Relaxed structures from a DFT study of Mo on Ga's site in GaN (P63mc)

They can include metastable forms and reference structures, such as a clean host or a free molecule. Learned potentials proposed many of the starting structures, and made any amorphous part.

A periodic cell (Ga35MoN36, charge +3), relaxed in r2SCAN:
72
Lattice="9.5516 0 0 4.7758 8.2719 0 0 0 10.3689" pbc="T T T"
Ga 3.262 1.883 0.026
Ga 6.305 1.88 0.026
Ga 4.785 4.6 0.008
Ga 7.899 4.643 0.026
Ga 11.222 4.638 0.026
Ga 6.38 7.272 0.025
Ga 12.741 7.274 0.026
Ga 9.561 7.356 0.016
N 9.552 1.835 1.839
N 7.96 4.594 1.95
N 6.37 7.347 1.949
N 3.189 1.84 1.951
N 6.369 1.841 1.952
N 4.78 4.594 1.951
N 11.15 4.593 1.951
N 12.741 7.346 1.951
N 9.556 7.352 1.955
Ga 1.674 0.872 2.626
Ga 4.779 0.907 2.613
Ga 7.884 0.871 2.63
Ga 3.197 3.681 2.615
Ga 6.362 3.681 2.616
Ga 9.555 3.764 2.628
Ga 4.78 6.421 2.614
Ga 7.974 6.438 2.613
Ga 11.137 6.437 2.613
N 1.593 0.924 4.543
N 7.97 0.923 4.545
N 9.558 3.673 4.545
N 4.782 0.921 4.551
N 3.192 3.68 4.552
N 6.373 3.68 4.553
N 4.783 6.436 4.552
N 7.966 6.436 4.551
N 11.15 6.436 4.551
Ga 3.2 1.849 5.179
Ga 6.364 1.848 5.181
Ga 9.557 1.84 5.168
Ga 4.782 4.598 5.188
Ga 7.954 4.602 5.181
Ga 11.162 4.603 5.18
Ga 6.372 7.343 5.181
Ga 12.743 7.342 5.181
Ga 9.558 7.356 5.187
N 3.189 1.839 7.143
N 6.367 1.84 7.145
N 9.553 1.835 7.148
N 4.779 4.595 7.139
N 7.961 4.596 7.146
N 11.15 4.595 7.143
N 6.371 7.349 7.145
N 12.739 7.347 7.144
N 9.555 7.352 7.138
Ga 1.611 0.91 7.676
Ga 7.944 0.907 7.677
Ga 9.556 3.691 7.673
Ga 4.778 0.91 7.757
Ga 3.195 3.68 7.761
Ga 6.364 3.68 7.762
Ga 4.779 6.425 7.761
Ga 7.971 6.438 7.758
Ga 11.139 6.436 7.758
N 4.783 0.914 9.721
N 3.194 3.681 9.72
N 6.378 3.68 9.721
N 4.785 6.439 9.721
N 7.979 6.442 9.718
N 11.144 6.439 9.721
N 7.997 0.943 9.752
N 1.563 0.961 9.751
N 9.573 3.623 9.752
Mo 9.556 1.836 10.337

A periodic cell (Ga35MoN36, charge +1, atomic moments summing to 1.8 μB), relaxed in r2SCAN:
72
Lattice="9.5516 0 0 4.7758 8.2719 0 0 0 10.3689" pbc="T T T"
Ga 3.231 1.856 0.016
Ga 6.331 1.854 0.017
Ga 4.785 4.599 0.003
Ga 7.937 4.629 0.017
Ga 11.183 4.624 0.016
Ga 6.388 7.312 0.017
Ga 12.731 7.31 0.017
Ga 9.559 7.356 0.005
N 3.191 1.839 1.957
N 6.368 1.839 1.958
N 9.554 1.837 1.953
N 4.78 4.594 1.95
N 7.962 4.597 1.958
N 11.15 4.595 1.957
N 6.373 7.349 1.958
N 12.739 7.348 1.958
N 9.556 7.352 1.951
Ga 1.615 0.908 2.608
Ga 4.779 0.912 2.601
Ga 7.943 0.906 2.609
Ga 3.193 3.678 2.6
Ga 6.367 3.679 2.6
Ga 9.556 3.697 2.609
Ga 4.78 6.427 2.6
Ga 7.97 6.436 2.603
Ga 11.142 6.434 2.602
N 4.783 0.92 4.546
N 3.194 3.681 4.546
N 6.373 3.681 4.546
N 4.784 6.434 4.546
N 7.968 6.437 4.548
N 11.149 6.437 4.546
N 1.595 0.923 4.555
N 7.97 0.923 4.556
N 9.558 3.675 4.556
Ga 3.196 1.845 5.177
Ga 6.369 1.845 5.178
Ga 9.558 1.841 5.195
Ga 4.783 4.598 5.187
Ga 7.96 4.601 5.181
Ga 11.157 4.601 5.178
Ga 6.374 7.349 5.18
Ga 12.743 7.348 5.178
Ga 9.559 7.356 5.186
N 3.193 1.842 7.13
N 6.363 1.843 7.131
N 4.78 4.595 7.14
N 7.958 4.598 7.135
N 11.154 4.597 7.131
N 6.372 7.345 7.134
N 12.739 7.341 7.131
N 9.556 7.352 7.138
N 9.554 1.835 7.178
Ga 1.623 0.904 7.733
Ga 7.933 0.901 7.727
Ga 9.556 3.704 7.734
Ga 4.778 0.917 7.765
Ga 3.19 3.677 7.771
Ga 6.369 3.677 7.772
Ga 4.78 6.43 7.771
Ga 7.966 6.434 7.768
Ga 11.145 6.432 7.765
N 1.656 0.894 9.714
N 4.781 0.917 9.722
N 7.904 0.885 9.711
N 3.194 3.681 9.727
N 6.379 3.679 9.729
N 9.563 3.74 9.714
N 4.785 6.44 9.729
N 7.974 6.439 9.721
N 11.145 6.436 9.722
Mo 9.549 1.833 10.287

A periodic cell (Ga35MoN36, charge -1), relaxed in r2SCAN:
72
Lattice="9.5516 0 0 4.7758 8.2719 0 0 0 10.3689" pbc="T T T"
Ga 3.205 1.832 0.023
Ga 6.35 1.831 0.024
Ga 7.953 4.623 0.009
Ga 11.155 4.615 0.011
Ga 6.388 7.342 0.013
Ga 12.718 7.338 0.017
N 9.548 1.807 1.889
N 4.775 4.592 1.947
N 9.55 7.349 1.944
N 3.189 1.833 1.972
N 6.359 1.833 1.973
N 7.96 4.592 1.956
N 11.141 4.589 1.958
N 6.371 7.338 1.961
N 12.729 7.336 1.964
Ga 9.551 3.618 2.545
Ga 1.565 0.925 2.568
Ga 4.774 0.912 2.603
Ga 7.982 0.923 2.57
Ga 3.185 3.671 2.588
Ga 6.365 3.671 2.588
Ga 4.775 6.43 2.591
Ga 7.964 6.429 2.588
Ga 11.136 6.427 2.59
N 1.592 0.919 4.547
N 7.962 0.919 4.549
N 3.193 3.679 4.537
N 6.364 3.679 4.537
N 9.554 3.672 4.524
N 4.778 6.43 4.541
N 7.966 6.439 4.536
N 11.141 6.439 4.537
N 4.778 0.916 4.552
Ga 3.184 1.841 5.176
Ga 6.372 1.841 5.178
Ga 9.553 1.84 5.19
Ga 4.778 4.598 5.192
Ga 7.96 4.597 5.156
Ga 11.15 4.596 5.157
Ga 6.37 7.353 5.174
Ga 9.554 7.354 5.191
Ga 12.737 7.352 5.176
N 3.19 1.846 7.122
N 6.359 1.845 7.123
N 4.775 4.597 7.144
N 7.937 4.607 7.1
N 11.162 4.605 7.101
N 6.365 7.341 7.119
N 12.735 7.341 7.12
N 9.551 7.353 7.141
N 9.55 1.847 7.179
Ga 9.548 3.73 7.726
Ga 1.616 0.9 7.774
Ga 4.774 0.926 7.778
Ga 7.933 0.899 7.777
Ga 3.178 3.675 7.775
Ga 6.371 3.675 7.776
Ga 4.774 6.441 7.78
Ga 7.953 6.431 7.772
Ga 11.147 6.429 7.773
N 1.729 0.847 9.69
N 7.826 0.842 9.697
N 4.777 0.926 9.725
N 3.185 3.678 9.73
N 6.376 3.677 9.732
N 9.553 3.845 9.654
N 4.778 6.442 9.736
N 7.96 6.435 9.719
N 11.146 6.431 9.724
Mo 9.55 1.879 10.056
Ga 4.779 4.6 10.364
Ga 9.553 7.359 10.355

A periodic cell (Ga35MoN36, charge -1, atomic moments summing to 1.6 μB), relaxed in r2SCAN:
72
Lattice="9.5516 0 0 4.7758 8.2719 0 0 0 10.3689" pbc="T T T"
Ga 3.216 1.847 0.03
Ga 6.321 1.854 0.03
Ga 4.787 4.602 0.005
Ga 7.96 4.62 0.021
Ga 11.167 4.611 0.025
Ga 6.393 7.339 0.02
Ga 12.724 7.301 0.026
Ga 9.555 7.355 0.003
N 9.562 1.83 1.902
N 3.199 1.842 1.976
N 6.366 1.839 1.973
N 4.784 4.596 1.956
N 7.965 4.599 1.964
N 11.155 4.596 1.97
N 6.38 7.344 1.963
N 12.738 7.344 1.967
N 9.558 7.354 1.954
Ga 1.589 0.919 2.584
Ga 4.78 0.913 2.611
Ga 7.977 0.923 2.586
Ga 3.195 3.678 2.605
Ga 6.373 3.68 2.601
Ga 9.556 3.657 2.583
Ga 4.785 6.431 2.599
Ga 7.971 6.434 2.603
Ga 11.142 6.432 2.604
N 6.373 3.685 4.548
N 4.786 6.433 4.548
N 11.147 6.439 4.548
N 1.598 0.924 4.553
N 4.783 0.917 4.555
N 7.974 0.925 4.551
N 3.199 3.683 4.552
N 9.561 3.674 4.553
N 7.971 6.439 4.551
Ga 3.194 1.845 5.181
Ga 6.373 1.846 5.171
Ga 9.564 1.842 5.206
Ga 4.786 4.601 5.197
Ga 7.967 4.599 5.178
Ga 11.157 4.599 5.178
Ga 6.376 7.356 5.181
Ga 9.56 7.355 5.195
Ga 12.744 7.35 5.171
N 3.201 1.849 7.128
N 6.362 1.849 7.12
N 4.786 4.6 7.149
N 7.958 4.604 7.127
N 11.166 4.603 7.125
N 6.375 7.348 7.132
N 12.742 7.341 7.121
N 9.56 7.355 7.145
N 9.558 1.842 7.196
Ga 7.928 0.898 7.729
Ga 1.632 0.905 7.765
Ga 4.781 0.924 7.775
Ga 3.192 3.679 7.784
Ga 6.379 3.678 7.78
Ga 9.562 3.721 7.755
Ga 4.783 6.44 7.78
Ga 7.965 6.435 7.776
Ga 11.152 6.431 7.775
N 7.811 0.832 9.682
N 1.691 0.887 9.71
N 4.775 0.92 9.727
N 3.196 3.682 9.738
N 6.381 3.681 9.734
N 9.568 3.777 9.7
N 4.786 6.444 9.735
N 7.97 6.437 9.723
N 11.142 6.426 9.728
Mo 9.462 1.79 10.139

A periodic cell (Ga35MoN36, atomic moments summing to 0.9 μB), relaxed in r2SCAN:
72
Lattice="9.5516 0 0 4.7758 8.2719 0 0 0 10.3689" pbc="T T T"
Ga 3.219 1.847 0.029
Ga 6.324 1.854 0.029
Ga 4.788 4.604 0.003
Ga 7.964 4.62 0.018
Ga 11.166 4.613 0.022
Ga 6.396 7.339 0.018
Ga 12.723 7.305 0.022
Ga 9.556 7.356 0.001
N 9.56 1.826 1.92
N 3.196 1.839 1.976
N 6.365 1.838 1.973
N 4.782 4.595 1.953
N 7.965 4.596 1.962
N 11.152 4.593 1.968
N 6.379 7.342 1.962
N 12.736 7.342 1.965
N 9.557 7.353 1.953
Ga 1.589 0.916 2.59
Ga 4.779 0.913 2.609
Ga 7.973 0.919 2.59
Ga 3.194 3.676 2.603
Ga 6.371 3.679 2.599
Ga 9.555 3.656 2.585
Ga 4.784 6.431 2.597
Ga 7.971 6.432 2.6
Ga 11.14 6.43 2.6
N 6.373 3.685 4.547
N 4.786 6.434 4.546
N 7.971 6.44 4.548
N 11.147 6.44 4.546
N 1.598 0.925 4.559
N 4.784 0.917 4.554
N 7.973 0.926 4.554
N 3.2 3.684 4.55
N 9.561 3.674 4.555
Ga 3.195 1.846 5.181
Ga 6.372 1.847 5.173
Ga 9.562 1.842 5.207
Ga 4.785 4.602 5.195
Ga 7.965 4.601 5.176
Ga 11.159 4.601 5.175
Ga 6.376 7.355 5.181
Ga 9.56 7.356 5.193
Ga 12.744 7.35 5.172
N 3.198 1.849 7.129
N 6.361 1.848 7.123
N 4.784 4.599 7.148
N 7.955 4.603 7.125
N 11.165 4.603 7.122
N 6.373 7.347 7.132
N 12.741 7.34 7.122
N 9.558 7.354 7.144
N 9.554 1.841 7.199
Ga 7.926 0.896 7.735
Ga 1.63 0.905 7.763
Ga 4.779 0.924 7.775
Ga 3.191 3.68 7.782
Ga 6.376 3.679 7.778
Ga 9.561 3.724 7.751
Ga 4.782 6.44 7.78
Ga 7.964 6.434 7.775
Ga 11.15 6.431 7.772
N 7.82 0.842 9.689
N 1.697 0.886 9.708
N 4.777 0.92 9.727
N 3.197 3.684 9.738
N 6.383 3.683 9.734
N 9.57 3.774 9.695
N 4.787 6.447 9.736
N 7.971 6.437 9.723
N 11.143 6.429 9.726
Mo 9.482 1.792 10.162

A periodic cell (Ga35MoN36, charge +2, atomic moments summing to 0.9 μB), relaxed in r2SCAN:
72
Lattice="9.5516 0 0 4.7758 8.2719 0 0 0 10.3689" pbc="T T T"
Ga 3.248 1.876 0.025
Ga 6.312 1.873 0.023
Ga 4.792 4.604 0.006
Ga 7.927 4.633 0.018
Ga 11.206 4.628 0.024
Ga 6.387 7.301 0.017
Ga 12.737 7.285 0.022
Ga 9.564 7.359 0.011
N 9.546 1.831 1.896
N 7.961 4.595 1.949
N 6.372 7.348 1.948
N 3.186 1.839 1.959
N 6.364 1.84 1.957
N 4.779 4.594 1.951
N 11.148 4.591 1.958
N 12.738 7.343 1.956
N 9.556 7.353 1.952
Ga 1.634 0.889 2.613
Ga 4.774 0.91 2.61
Ga 7.906 0.884 2.621
Ga 3.193 3.679 2.609
Ga 6.364 3.68 2.607
Ga 9.549 3.721 2.613
Ga 4.78 6.423 2.606
Ga 7.973 6.437 2.604
Ga 11.137 6.432 2.609
N 1.593 0.923 4.548
N 7.969 0.922 4.549
N 6.374 3.68 4.55
N 9.557 3.673 4.548
N 4.783 6.435 4.549
N 7.966 6.436 4.546
N 4.783 0.921 4.551
N 3.193 3.68 4.55
N 11.149 6.437 4.55
Ga 3.197 1.847 5.178
Ga 6.366 1.847 5.181
Ga 9.556 1.84 5.181
Ga 4.782 4.598 5.188
Ga 7.958 4.601 5.18
Ga 11.159 4.601 5.178
Ga 6.373 7.346 5.18
Ga 12.743 7.345 5.181
Ga 9.558 7.355 5.185
N 3.19 1.84 7.136
N 6.367 1.84 7.143
N 4.78 4.595 7.14
N 7.96 4.598 7.139
N 11.152 4.595 7.136
N 6.373 7.347 7.139
N 12.739 7.347 7.143
N 9.556 7.352 7.136
N 9.551 1.833 7.16
Ga 1.615 0.908 7.704
Ga 7.941 0.905 7.708
Ga 9.556 3.696 7.704
Ga 4.776 0.913 7.761
Ga 3.193 3.679 7.767
Ga 6.368 3.68 7.766
Ga 4.781 6.427 7.766
Ga 7.97 6.436 7.76
Ga 11.141 6.433 7.761
N 4.781 0.917 9.721
N 1.614 0.957 9.721
N 3.203 3.687 9.725
N 6.384 3.683 9.724
N 9.593 3.669 9.716
N 4.791 6.445 9.724
N 7.98 6.442 9.719
N 11.145 6.435 9.721
N 7.941 0.91 9.761
Mo 9.541 1.827 10.315

A periodic cell (Ga69MoN70, charge +3), relaxed in r2SCAN:
140
Lattice="9.5516 5.5146 -5.1844 3.1839 11.0292 5.1844 11.1435 -2.7573 5.1844" pbc="T T T"
N 9.55 7.353 -3.357
N 7.959 4.593 -3.239
N 11.143 4.594 -3.24
Ga 6.351 3.661 -2.589
Ga 9.552 3.662 -2.581
Ga 7.88 6.389 -2.567
Ga 11.225 6.389 -2.569
N 7.964 6.435 -0.657
N 11.137 6.435 -0.659
N 9.551 9.182 -0.658
N 1.544 0.952 -0.622
N 6.369 3.675 -0.645
N 9.552 3.674 -0.643
N 12.738 3.676 -0.645
N 15.921 3.671 -0.647
N 14.325 6.433 -0.644
N 12.74 9.192 -0.64
N 11.143 11.944 -0.644
Ga 6.377 1.839 -0.005
Ga 9.546 1.835 -0.017
Ga 12.741 1.839 -0.017
Ga 3.268 1.876 0.018
Ga 4.797 4.606 0.003
Ga 7.962 4.588 -0.002
Ga 11.143 4.588 -0.005
Ga 14.318 4.6 -0.001
Ga 17.427 4.635 0.02
Ga 6.363 7.358 -0.001
Ga 9.551 7.351 0
Ga 12.737 7.358 0.003
Ga 15.899 7.367 0
Ga 7.954 10.112 -0.005
Ga 11.15 10.107 0.003
Ga 14.334 10.113 0.005
Ga 12.739 12.84 0
N 4.777 -0.918 1.948
N 3.187 1.841 1.945
N 6.37 1.838 1.946
N 15.919 1.837 1.949
N 1.596 4.596 1.944
N 4.775 4.595 1.949
N 7.958 4.597 1.943
N 11.141 4.599 1.941
N 14.327 4.595 1.948
N 17.508 4.596 1.946
N 6.368 7.351 1.944
N 9.551 7.352 1.938
N 12.733 7.351 1.947
N 15.921 7.351 1.949
N 19.101 7.352 1.944
N 7.962 10.106 1.942
N 11.141 10.108 1.947
N 17.513 10.111 1.947
N 9.552 12.867 1.947
N 12.735 12.87 1.949
N 15.921 12.868 1.947
N 9.548 1.842 1.954
N 12.74 1.843 1.954
N 14.329 10.111 1.957
Ga 11.143 0.94 2.482
Ga 4.797 0.912 2.595
Ga 7.953 0.924 2.577
Ga 14.332 0.922 2.578
Ga 3.199 3.685 2.608
Ga 6.37 3.679 2.589
Ga 9.55 3.691 2.578
Ga 12.73 3.691 2.579
Ga 15.898 3.669 2.596
Ga 4.779 6.433 2.59
Ga 7.962 6.434 2.583
Ga 11.141 6.437 2.585
Ga 14.324 6.436 2.585
Ga 17.498 6.441 2.604
Ga 20.697 6.526 2.616
Ga 6.379 9.182 2.579
Ga 9.553 9.187 2.585
Ga 12.734 9.19 2.585
Ga 15.921 9.193 2.586
Ga 19.101 9.213 2.592
Ga 7.97 11.937 2.579
Ga 11.144 11.943 2.585
Ga 14.33 11.949 2.586
Ga 17.513 11.949 2.583
Ga 15.938 14.692 2.592
N 7.96 0.919 4.536
N 14.33 0.919 4.536
N 6.371 3.677 4.54
N 9.559 3.677 4.534
N 12.73 3.676 4.534
N 15.92 3.675 4.539
N 4.779 6.434 4.54
N 7.966 6.435 4.535
N 11.145 6.431 4.538
N 14.326 6.43 4.54
N 17.511 6.434 4.541
N 3.185 9.188 4.536
N 6.374 9.195 4.535
N 9.551 9.19 4.538
N 12.735 9.189 4.547
N 15.922 9.19 4.547
N 19.106 9.191 4.539
N 7.958 11.941 4.535
N 11.141 11.946 4.54
N 14.329 11.949 4.547
N 17.516 11.949 4.541
N 20.693 11.951 4.537
N 9.598 -1.812 4.563
N 11.147 0.858 4.561
Mo 11.143 -0.922 5.147
Ga 14.326 10.109 5.148
Ga 9.475 1.894 5.203
Ga 12.81 1.89 5.201
Ga 7.953 4.607 5.179
Ga 11.144 4.607 5.183
Ga 14.333 4.601 5.18
Ga 6.375 7.339 5.179
Ga 12.733 7.346 5.164
Ga 15.915 7.348 5.168
Ga 9.554 7.353 5.176
Ga 4.787 10.013 5.203
Ga 7.971 10.103 5.183
Ga 11.137 10.11 5.164
Ga 17.516 10.113 5.168
Ga 20.695 10.099 5.183
Ga 22.28 12.773 5.204
Ga 19.098 12.864 5.184
N 11.146 4.595 7.133
N 14.329 4.596 7.131
N 12.735 7.347 7.138
N 15.92 7.347 7.139
N 9.552 7.352 7.13
N 11.138 10.112 7.138
N 14.327 10.11 7.146
N 17.517 10.111 7.139
Ga 12.716 9.179 7.669
Ga 15.937 9.18 7.668
Ga 12.74 3.697 7.78
Ga 11.132 6.431 7.765
Ga 14.328 6.425 7.762
Ga 9.544 9.182 7.765

A periodic cell (Ga69MoN70, charge +1, atomic moments summing to 1.8 μB), relaxed in r2SCAN:
140
Lattice="9.5516 5.5146 -5.1844 3.1839 11.0292 5.1844 11.1435 -2.7573 5.1844" pbc="T T T"
N 7.957 4.592 -3.23
N 11.144 4.594 -3.231
N 9.551 7.353 -3.243
Ga 6.362 3.671 -2.586
Ga 9.551 3.673 -2.588
Ga 7.941 6.423 -2.583
Ga 11.163 6.424 -2.582
N 1.643 0.891 -0.652
N 6.368 3.675 -0.636
N 9.551 3.677 -0.64
N 12.733 3.676 -0.639
N 15.906 3.671 -0.639
N 7.961 6.434 -0.642
N 11.143 6.433 -0.641
N 14.328 6.433 -0.634
N 9.552 9.189 -0.641
N 12.736 9.191 -0.635
N 11.144 11.947 -0.634
Ga 3.235 1.849 0.013
Ga 6.378 1.839 0.004
Ga 9.549 1.839 -0.007
Ga 12.739 1.84 -0.007
Ga 4.783 4.599 0.006
Ga 7.959 4.594 0
Ga 11.142 4.594 -0.001
Ga 14.317 4.597 0.005
Ga 17.461 4.605 0.012
Ga 6.367 7.353 0
Ga 9.552 7.352 0.001
Ga 12.735 7.355 0.005
Ga 15.915 7.358 0.004
Ga 7.958 10.109 -0.001
Ga 11.145 10.108 0.005
Ga 14.329 10.111 0.005
Ga 12.738 12.86 0.004
N 9.544 1.845 1.95
N 12.743 1.845 1.95
N 7.956 4.597 1.95
N 9.551 7.352 1.95
N 4.773 -0.918 1.954
N 3.187 1.839 1.956
N 6.367 1.838 1.956
N 15.918 1.837 1.956
N 1.595 4.597 1.956
N 4.775 4.595 1.956
N 11.143 4.596 1.951
N 14.328 4.596 1.955
N 17.507 4.595 1.955
N 6.368 7.349 1.95
N 12.735 7.353 1.956
N 15.92 7.353 1.956
N 19.102 7.353 1.953
N 7.96 10.108 1.951
N 11.143 10.109 1.956
N 14.327 10.11 1.958
N 17.51 10.109 1.956
N 9.553 12.867 1.955
N 12.737 12.868 1.957
N 15.919 12.867 1.956
Ga 4.781 0.917 2.601
Ga 7.957 0.921 2.59
Ga 14.328 0.919 2.591
Ga 11.144 0.951 2.55
Ga 3.188 3.679 2.602
Ga 6.368 3.678 2.595
Ga 9.548 3.687 2.588
Ga 12.735 3.685 2.591
Ga 15.912 3.674 2.599
Ga 4.777 6.433 2.595
Ga 7.96 6.434 2.591
Ga 11.142 6.435 2.592
Ga 14.326 6.435 2.592
Ga 17.507 6.435 2.597
Ga 20.697 6.455 2.603
Ga 6.375 9.182 2.588
Ga 9.552 9.188 2.592
Ga 12.736 9.191 2.596
Ga 15.917 9.192 2.597
Ga 19.102 9.196 2.596
Ga 7.967 11.943 2.591
Ga 11.144 11.947 2.592
Ga 14.327 11.946 2.597
Ga 17.512 11.948 2.592
Ga 15.923 14.702 2.596
N 9.501 -1.868 4.531
N 7.962 0.917 4.546
N 14.328 0.918 4.546
N 11.146 0.976 4.531
N 6.369 3.676 4.547
N 9.55 3.689 4.542
N 12.739 3.689 4.544
N 15.919 3.675 4.548
N 4.777 6.433 4.547
N 7.963 6.434 4.544
N 11.144 6.434 4.544
N 14.33 6.434 4.544
N 17.512 6.432 4.545
N 3.185 9.192 4.546
N 6.379 9.181 4.542
N 9.553 9.189 4.545
N 19.103 9.187 4.546
N 7.973 11.943 4.544
N 11.146 11.948 4.544
N 17.511 11.947 4.545
N 20.684 11.938 4.545
N 12.738 9.191 4.556
N 15.918 9.192 4.556
N 14.328 11.944 4.556
Mo 11.143 -0.92 5.105
Ga 9.52 1.877 5.195
Ga 12.771 1.876 5.197
Ga 7.954 4.603 5.187
Ga 11.144 4.603 5.187
Ga 14.334 4.603 5.189
Ga 6.372 7.343 5.187
Ga 12.736 7.347 5.177
Ga 15.919 7.349 5.178
Ga 9.553 7.353 5.185
Ga 4.794 10.062 5.195
Ga 7.967 10.106 5.187
Ga 11.14 10.112 5.177
Ga 14.327 10.109 5.192
Ga 17.515 10.111 5.177
Ga 20.692 10.1 5.189
Ga 22.27 12.819 5.196
Ga 19.096 12.863 5.189
N 11.143 4.592 7.138
N 14.327 4.595 7.141
N 12.732 7.341 7.135
N 15.921 7.343 7.135
N 9.551 7.352 7.138
N 11.132 10.113 7.134
N 17.521 10.112 7.135
N 14.327 10.109 7.179
Ga 12.705 9.173 7.732
Ga 15.947 9.175 7.735
Ga 12.736 3.682 7.785
Ga 11.135 6.427 7.777
Ga 14.328 6.43 7.775
Ga 9.542 9.187 7.777

A periodic cell (Ga69MoN70, atomic moments summing to 1 μB), relaxed in r2SCAN:
140
Lattice="9.5516 5.5146 -5.1844 3.1839 11.0292 5.1844 11.1435 -2.7573 5.1844" pbc="T T T"
N 9.553 7.345 -3.259
N 7.952 4.585 -3.222
N 11.144 4.588 -3.228
Ga 6.361 3.671 -2.581
Ga 9.551 3.676 -2.589
Ga 7.966 6.437 -2.603
Ga 11.133 6.434 -2.605
N 1.692 0.881 -0.66
N 18.956 3.593 -0.671
N 6.366 3.673 -0.631
N 9.548 3.676 -0.639
N 12.725 3.675 -0.64
N 15.882 3.668 -0.637
N 7.96 6.433 -0.646
N 11.146 6.432 -0.64
N 14.328 6.433 -0.627
N 9.553 9.19 -0.643
N 12.736 9.19 -0.627
N 11.145 11.947 -0.628
Ga 3.224 1.838 0.023
Ga 6.381 1.837 0.009
Ga 9.548 1.84 -0.005
Ga 12.741 1.84 -0.006
Ga 4.778 4.595 0.011
Ga 7.957 4.598 -0.004
Ga 11.138 4.597 -0.003
Ga 14.307 4.595 0.007
Ga 17.444 4.599 0.022
Ga 6.369 7.348 -0.004
Ga 9.553 7.352 -0.008
Ga 12.731 7.352 0.005
Ga 15.919 7.357 0.007
Ga 7.961 10.102 -0.003
Ga 11.141 10.105 0.005
Ga 14.327 10.109 0.008
Ga 12.739 12.864 0.007
N 9.539 1.847 1.945
N 12.752 1.849 1.942
N 7.955 4.598 1.95
N 6.368 7.347 1.95
N 9.55 7.352 1.948
N 4.77 -0.917 1.955
N 3.19 1.84 1.97
N 6.368 1.837 1.962
N 15.919 1.837 1.958
N 1.595 4.597 1.966
N 4.775 4.595 1.962
N 11.142 4.595 1.952
N 14.327 4.598 1.957
N 17.497 4.593 1.965
N 12.735 7.355 1.961
N 15.92 7.356 1.96
N 19.099 7.352 1.956
N 7.96 10.108 1.952
N 11.145 10.108 1.96
N 14.327 10.11 1.962
N 17.509 10.108 1.959
N 9.554 12.865 1.957
N 12.738 12.865 1.96
N 15.918 12.864 1.959
Ga 4.776 0.918 2.606
Ga 7.96 0.919 2.597
Ga 14.328 0.918 2.599
Ga 11.146 0.968 2.575
Ga 3.184 3.676 2.607
Ga 6.367 3.677 2.597
Ga 9.545 3.685 2.591
Ga 12.737 3.683 2.596
Ga 15.911 3.672 2.604
Ga 4.777 6.433 2.597
Ga 7.96 6.434 2.591
Ga 11.141 6.434 2.591
Ga 14.328 6.434 2.595
Ga 17.511 6.433 2.597
Ga 20.692 6.415 2.576
Ga 6.372 9.182 2.591
Ga 9.55 9.188 2.591
Ga 12.737 9.192 2.604
Ga 15.916 9.193 2.604
Ga 19.103 9.186 2.595
Ga 7.966 11.945 2.596
Ga 11.144 11.947 2.594
Ga 14.328 11.944 2.604
Ga 17.512 11.947 2.592
Ga 15.918 14.705 2.595
N 11.159 1.028 4.516
N 9.543 3.691 4.543
N 12.747 3.697 4.547
N 7.961 6.432 4.546
N 11.142 6.432 4.543
N 14.332 6.436 4.545
N 17.511 6.43 4.547
N 6.379 9.175 4.544
N 9.551 9.187 4.544
N 19.099 9.18 4.545
N 7.986 11.945 4.547
N 11.149 11.947 4.544
N 17.509 11.944 4.542
N 20.671 11.919 4.546
N 7.962 0.915 4.552
N 14.331 0.919 4.553
N 6.367 3.677 4.551
N 15.917 3.674 4.554
N 4.777 6.431 4.551
N 3.184 9.195 4.553
N 12.74 9.191 4.564
N 15.915 9.193 4.563
N 14.329 11.941 4.563
Mo 11.065 -0.953 4.979
Ga 9.545 1.861 5.196
Ga 12.758 1.871 5.204
Ga 7.955 4.6 5.189
Ga 11.144 4.595 5.185
Ga 14.334 4.605 5.194
Ga 6.371 7.345 5.189
Ga 12.735 7.343 5.178
Ga 15.921 7.348 5.182
Ga 9.553 7.352 5.185
Ga 4.796 10.093 5.197
Ga 7.961 10.109 5.186
Ga 11.136 10.112 5.178
Ga 14.327 10.109 5.219
Ga 17.516 10.11 5.18
Ga 20.686 10.091 5.191
Ga 22.256 12.808 5.204
Ga 19.093 12.861 5.19
N 11.142 4.586 7.138
N 14.327 4.595 7.147
N 12.729 7.331 7.129
N 15.921 7.339 7.132
N 9.551 7.352 7.138
N 11.123 10.114 7.129
N 17.527 10.115 7.129
N 14.324 10.109 7.209
Ga 12.69 9.163 7.744
Ga 12.735 3.674 7.789
Ga 11.134 6.42 7.779
Ga 14.328 6.434 7.782
Ga 9.538 9.188 7.78
Ga 15.958 9.169 7.768
